Relaxed structures: WMoSeS2Te

A uniaxial stress strained a sheet of WMoSeS2Te along a shortest lattice vector. Positive strain is tensile. The atoms and the rest of the lattice relaxed, so that the only stress is the imposed one.

A sheet of WMoSeS2Te, -0.8% uniaxial strain along a shortest lattice vector, relaxed in PBEsol (VASP):
6
Lattice="3.2378 0 0 0 5.6401 0 0 0 16.5701" pbc="T T F"
Te 0 3.273 6.587
Se 1.619 0.449 6.814
W 1.619 2.3 8.523
Mo 0 5.168 8.5
S 1.619 0.441 10.032
S 0 3.272 10.003

A sheet of WMoSeS2Te, +0.8% uniaxial strain along a shortest lattice vector, relaxed in PBEsol (VASP):
6
Lattice="3.29 0 0 0 5.6228 0 0 0 16.5701" pbc="T T F"
Te 0 3.261 6.595
Se 1.645 0.446 6.822
W 1.645 2.298 8.522
Mo 0 5.157 8.5
S 1.645 0.438 10.025
S 0 3.259 9.994

A sheet of WMoSeS2Te, +1.6% uniaxial strain along a shortest lattice vector, relaxed in PBEsol (VASP):
6
Lattice="3.3161 0 0 0 5.6136 0 0 0 16.5701" pbc="T T F"
Te 0 3.255 6.599
Se 1.658 0.444 6.827
W 1.658 2.297 8.521
Mo 0 5.151 8.5
S 1.658 0.436 10.021
S 0 3.252 9.99

A sheet of WMoSeS2Te, +1.6% uniaxial strain along a shortest lattice vector, other dimensions held, relaxed in PBEsol (VASP):
6
Lattice="3.3161 0 0 0 5.6315 0 0 0 16.5701" pbc="T T F"
Te 0 3.265 6.601
Se 1.658 0.446 6.828
W 1.658 2.303 8.521
Mo 0 5.167 8.5
S 1.658 0.438 10.02
S 0 3.262 9.988
